Relaxed structures: PtCu5

In PtCu5, every Cu atom was replaced by Fe, Ni, Ru or Ag. Each began in the structure of PtCu5, and the atoms and the lattice relaxed within its symmetry.

PtFe5 (P-3m1), spin-polarized, unstable to distortion according to a learned potential, relaxed in PBEsol (VASP):
{"group": "P-3m1", "cell": {"a": 2.642, "c": 12.162}, "sites": [["Fe", "1b", 0, 0, 0.5], ["Fe", "2d", "1/3", "2/3", 0.179], ["Fe", "2d", "1/3", "2/3", 0.6584], ["Pt", "1a", 0, 0, 0]]}

PtNi5 (P-3m1), spin-polarized, relaxed in PBEsol (VASP):
{"group": "P-3m1", "cell": {"a": 2.557, "c": 12.129}, "sites": [["Ni", "1b", 0, 0, 0.5], ["Ni", "2d", "1/3", "2/3", 0.1802], ["Ni", "2d", "1/3", "2/3", 0.6605], ["Pt", "1a", 0, 0, 0]]}

PtFe5 (P-3m1), held on the lattice of PtCu5, spin-polarized, relaxed in PBEsol (VASP):
{"group": "P-3m1", "cell": {"a": 2.607, "c": 12.445}, "sites": [["Fe", "1b", 0, 0, 0.5], ["Fe", "2d", "1/3", "2/3", 0.1785], ["Fe", "2d", "1/3", "2/3", 0.658], ["Pt", "1a", 0, 0, 0]]}
